Crystal record: CaN2Cl2 (C2/m)

The starting structure is a calculated one from the Alexandria database (agm005832491).

We optimised the atoms and lattice with plane-wave HSE06+D3 in VASP, keeping the symmetry. We then ran G0W0@PBEsol (VASP) on the result.

Computing times, on virtual CPUs of a shared Intel Xeon server
Method | k-points | One run
HSE06+D3 (VASP) | 4×4×2 | not given
r2SCAN+D3(BJ) (our DFT code) | 7×7×3 | 60 s on 1 CPU
r2SCAN+rVV10 (our DFT code) | 7×7×3 | 40 s on 1 CPU
DD-r2SCANH (our DFT code) | 4×4×2 | 99 s on 1 CPU
G0W0@PBEsol (VASP) | 4×4×2 | not given
evGW@r2SCAN (VASP) | 4×4×2 | not given
G0W0+BSE (VASP) | 6×6×3 | not given
One run is the wall time to compute the 5-atom cell from scratch, at fixed geometry with those k-points, plus any analysis of its bands, orbitals and charges, which differs between methods. One run of DD-r2SCANH (our DFT code) leaves out the run for its permittivity. Semilocal runs correct the energies, forces and stresses of HSE06+D3 (VASP) for a coarse k-mesh, and a single run's time leaves them out. The time of a method with +BSE in its name includes its semilocal bands and screening, but not the run whose gap it borrows.

The G0W0@PBEsol gap is rough, as its basis and k-mesh aren't fully converged. HSE06+D3 (VASP): In tests on layered crystals, this functional mostly had a layer's own lattice within 1%, but put the layers 2 to 3% too far apart. The HSE06+D3 k-mesh is coarse, which can put its gap about 0.1 eV off.

Property | HSE06+D3 | G0W0@PBEsol
Band gap (eV) | 7.22 | 9.53
Volume per atom (Å³) | 26.44 | n/a

In HSE06+D3 the gap is indirect. evGW@r2SCAN tends to overestimate gaps. The self-consistent evGW@r2SCAN in the program VASP gives a band gap of 11.09 eV. Local-orbital LDA in the program CP2K has no result, as its relaxation didn't settle in 14 steps. Excitons were added by the Bethe-Salpeter equation (G0W0+BSE, in VASP), on PBEsol bands moved rigidly to the gap of G0W0@PBEsol. In tests, such excitons' binding energies lay up to 35% above those of published calculations. The ions are held still. In a polar crystal their screening weakens the real binding, at times severalfold if it is well under 1 eV. The equation's k-mesh and limited bands can put its refractive index 5% off, or 10% near the absorption edge. Too narrow a borrowed gap puts the excitons too low by as much, and an index too high. In G0W0+BSE, the lowest direct exciton's binding energy is 3.91 eV, the lowest bright exciton's energy is 8.05 eV and the mean refractive index at 589 nm is 1.55. The binding energy counts from the smallest direct gap, and that exciton is dark or weak.

At 0 K, HSE06+D3 finds no imaginary vibration at the zone centre.

The crystal is monoclinic (C2/m). Its primitive cell in JSON:
{"lattice_angstrom": [[2.0439, -3.5564, 0.045], [4.1019, -0.0093, 0.045], [-1.2854, 0.7458, 9.0567]], "species": ["N", "N", "Cl", "Cl", "Ca"], "fractional": [[0.0535, 0.0535, 0.4622], [0.9465, 0.9465, 0.5378], [0.3629, 0.3629, 0.1538], [0.6371, 0.6371, 0.8462], [0.0, 0.0, 0.0]]}